Relaxed structures: MoSe2

In MoSe2 at 2 GPa, every Se atom was replaced by S or Te. Each began in the structure of MoSe2, and the atoms and the lattice relaxed at 2 GPa within its symmetry.

MoSe2 (P-6m2), at 2 GPa, relaxed in r2SCAN+rVV10 (VASP):
{"group": "P-6m2", "cell": {"a": 3.286, "c": 19.656}, "sites": [["Mo", "1a", 0, 0, 0], ["Mo", "2h", "1/3", "2/3", 0.3241], ["Se", "2g", 0, 0, 0.2396], ["Se", "2g", 0, 0, 0.4087], ["Se", "2h", "1/3", "2/3", 0.0846]]}

MoSe2 (P-6m2), at 2 GPa, relaxed in LDA (GPAW):
{"group": "P-6m2", "cell": {"a": 3.224, "c": 19.227}, "sites": [["Mo", "1a", 0, 0, 0], ["Mo", "2h", "1/3", "2/3", 0.3225], ["Se", "2g", 0, 0, 0.2361], ["Se", "2g", 0, 0, 0.4086], ["Se", "2h", "1/3", "2/3", 0.0863]]}

MoS2 (P-6m2), at 2 GPa, relaxed in r2SCAN+rVV10 (VASP):
{"group": "P-6m2", "cell": {"a": 3.156, "c": 18.633}, "sites": [["Mo", "1a", 0, 0, 0], ["Mo", "2h", "1/3", "2/3", 0.324], ["S", "2g", 0, 0, 0.2404], ["S", "2g", 0, 0, 0.4076], ["S", "2h", "1/3", "2/3", 0.0836]]}

MoS2 (P-6m2), at 2 GPa, relaxed in rev-vdW-DF2 (VASP):
{"group": "P-6m2", "cell": {"a": 3.148, "c": 18.534}, "sites": [["Mo", "1a", 0, 0, 0], ["Mo", "2h", "1/3", "2/3", 0.3237], ["S", "2g", 0, 0, 0.2389], ["S", "2g", 0, 0, 0.4084], ["S", "2h", "1/3", "2/3", 0.0847]]}

MoS2 (P-6m2), at 2 GPa, relaxed in LDA (GPAW):
{"group": "P-6m2", "cell": {"a": 3.102, "c": 18.222}, "sites": [["Mo", "1a", 0, 0, 0], ["Mo", "2h", "1/3", "2/3", 0.3222], ["S", "2g", 0, 0, 0.2368], ["S", "2g", 0, 0, 0.4074], ["S", "2h", "1/3", "2/3", 0.0853]]}

MoTe2 (P-6m2), at 2 GPa, relaxed in r2SCAN+rVV10 (VASP):
{"group": "P-6m2", "cell": {"a": 3.51, "c": 21.354}, "sites": [["Mo", "1a", 0, 0, 0], ["Mo", "2h", "1/3", "2/3", 0.3232], ["Te", "2g", 0, 0, 0.2388], ["Te", "2g", 0, 0, 0.4076], ["Te", "2h", "1/3", "2/3", 0.0844]]}

MoTe2 (P-6m2), at 2 GPa, relaxed in rev-vdW-DF2 (VASP):
{"group": "P-6m2", "cell": {"a": 3.497, "c": 21.224}, "sites": [["Mo", "1a", 0, 0, 0], ["Mo", "2h", "1/3", "2/3", 0.3226], ["Te", "2g", 0, 0, 0.2367], ["Te", "2g", 0, 0, 0.4084], ["Te", "2h", "1/3", "2/3", 0.0858]]}

MoTe2 (P-6m2), at 2 GPa, relaxed in LDA (GPAW):
{"group": "P-6m2", "cell": {"a": 3.429, "c": 20.853}, "sites": [["Mo", "1a", 0, 0, 0], ["Mo", "2h", "1/3", "2/3", 0.3213], ["Te", "2g", 0, 0, 0.235], ["Te", "2g", 0, 0, 0.4074], ["Te", "2h", "1/3", "2/3", 0.0862]]}
